Relaxed structures: Pd3Ni3GeSi2

In Pd3Ni3GeSi2, every Ni atom was replaced by Co, Ru or Ir. Each began in the structure of Pd3Ni3GeSi2, and the atoms and the lattice relaxed within its symmetry.

Pd3Ni3GeSi2 (P-6), relaxed in rSCAN (VASP):
{"group": "P-6", "cell": {"a": 6.169, "c": 3.484}, "sites": [["Ge", "1a", 0, 0, 0], ["Ni", "3j", 0.4169, 0.0833, 0], ["Pd", "3k", 0.0734, 0.7223, 0.5], ["Si", "1c", "1/3", "2/3", 0], ["Si", "1f", "2/3", "1/3", 0.5]]}

Pd3Co3GeSi2 (P-6), spin-polarized, relaxed in PBEsol (GPAW):
{"group": "P-6", "cell": {"a": 6.042, "c": 3.59}, "sites": [["Co", "3j", 0.4202, 0.0857, 0], ["Ge", "1a", 0, 0, 0], ["Pd", "3k", 0.0774, 0.7285, 0.5], ["Si", "1c", "1/3", "2/3", 0], ["Si", "1f", "2/3", "1/3", 0.5]]}

Pd3Ir3GeSi2 (P-6), relaxed in rSCAN (VASP):
{"group": "P-6", "cell": {"a": 6.351, "c": 3.726}, "sites": [["Ge", "1a", 0, 0, 0], ["Ir", "3j", 0.4097, 0.072, 0], ["Pd", "3k", 0.074, 0.7262, 0.5], ["Si", "1c", "1/3", "2/3", 0], ["Si", "1f", "2/3", "1/3", 0.5]]}

Pd3Ru3GeSi2 (P-6), held on the lattice of Pd3Ni3GeSi2, relaxed in PBEsol (GPAW):
{"group": "P-6", "cell": {"a": 6.154, "c": 3.47}, "sites": [["Ge", "1a", 0, 0, 0], ["Pd", "3k", 0.075, 0.7247, 0.5], ["Ru", "3j", 0.4101, 0.0775, 0], ["Si", "1c", "1/3", "2/3", 0], ["Si", "1f", "2/3", "1/3", 0.5]]}
